Relaxed structures: Al3S4

Shear strain was applied to Al3S4 between [001] and [110]. The strain is the decrease of the right angle between them, in hundredths of a radian. Only the atoms relaxed in the strained cells.

Al3S4 (Fd-3m), relaxed in vdW-DF-C09 (SIESTA):
{"group": "Fd-3m", "origin": 2, "cell": {"a": 10.083}, "sites": [["Al", "8b", 0.125, 0.125, 0.625], ["Al", "16c", 0, 0, 0], ["S", "32e", 0.0073, 0.0073, 0.2427]]}

Al3S4 (Fd-3m), +1.12% shear strain between [001] and [110], relaxed in PBEsol (VASP):
{"group": "C2/m", "cell": {"a": 12.177, "b": 7.068, "c": 7.068, "beta": 124.84}, "sites": [["Al", "2a", 0, 0, 0], ["Al", "2c", 0, 0, 0.5], ["Al", "4f", 0.25, 0.25, 0.5], ["Al", "4i", 0.125, 0.5, 0.8777], ["S", "4i", 0.2424, 0, 0.7272], ["S", "4i", 0.2429, 0, 0.2571], ["S", "8j", 0.0073, 0.2353, 0.2573]]}

Al3S4 (Fd-3m), +1.12% shear strain between [001] and [110], relaxed in vdW-DF-C09 (SIESTA):
{"group": "C2/m", "cell": {"a": 12.279, "b": 7.127, "c": 7.127, "beta": 124.84}, "sites": [["Al", "2a", 0, 0, 0], ["Al", "2c", 0, 0, 0.5], ["Al", "4f", 0.25, 0.25, 0.5], ["Al", "4i", 0.125, 0.5, 0.8778], ["S", "4i", 0.2424, 0, 0.7274], ["S", "4i", 0.2431, 0, 0.257], ["S", "8j", 0.0073, 0.2355, 0.2573]]}

Al3S4 (Fd-3m), +2.25% shear strain between [001] and [110], relaxed in PBEsol (VASP):
{"group": "C2/m", "cell": {"a": 12.112, "b": 7.068, "c": 7.068, "beta": 124.4}, "sites": [["Al", "2a", 0, 0, 0], ["Al", "2c", 0, 0, 0.5], ["Al", "4f", 0.25, 0.25, 0.5], ["Al", "4i", 0.1253, 0.5, 0.8807], ["S", "4i", 0.242, 0, 0.7263], ["S", "4i", 0.2431, 0, 0.2568], ["S", "8j", 0.0072, 0.2354, 0.2572]]}

Al3S4 (Fd-3m), +2.25% shear strain between [001] and [110], relaxed in vdW-DF-C09 (SIESTA):
{"group": "C2/m", "cell": {"a": 12.214, "b": 7.127, "c": 7.128, "beta": 124.4}, "sites": [["Al", "2a", 0, 0, 0], ["Al", "2c", 0, 0, 0.5], ["Al", "4f", 0.25, 0.25, 0.5], ["Al", "4i", 0.1248, 0.5, 0.8807], ["S", "4i", 0.2421, 0, 0.7264], ["S", "4i", 0.2434, 0, 0.2567], ["S", "8j", 0.0073, 0.2354, 0.2574]]}

Al3S4 (Fd-3m), +3.38% shear strain between [001] and [110], relaxed in PBEsol (VASP):
{"group": "C2/m", "cell": {"a": 12.047, "b": 7.068, "c": 7.069, "beta": 123.97}, "sites": [["Al", "2a", 0, 0, 0], ["Al", "2c", 0, 0, 0.5], ["Al", "4f", 0.25, 0.25, 0.5], ["Al", "4i", 0.1246, 0.5, 0.8829], ["S", "4i", 0.2419, 0, 0.7255], ["S", "4i", 0.2435, 0, 0.2565], ["S", "8j", 0.0074, 0.2351, 0.2573]]}

Al3S4 (Fd-3m), +3.38% shear strain between [001] and [110], relaxed in vdW-DF-C09 (SIESTA):
{"group": "C2/m", "cell": {"a": 12.148, "b": 7.127, "c": 7.128, "beta": 123.97}, "sites": [["Al", "2a", 0, 0, 0], ["Al", "2c", 0, 0, 0.5], ["Al", "4f", 0.25, 0.25, 0.5], ["Al", "4i", 0.1245, 0.5, 0.8833], ["S", "4i", 0.2417, 0, 0.7255], ["S", "4i", 0.2438, 0, 0.2563], ["S", "8j", 0.0074, 0.2353, 0.2575]]}
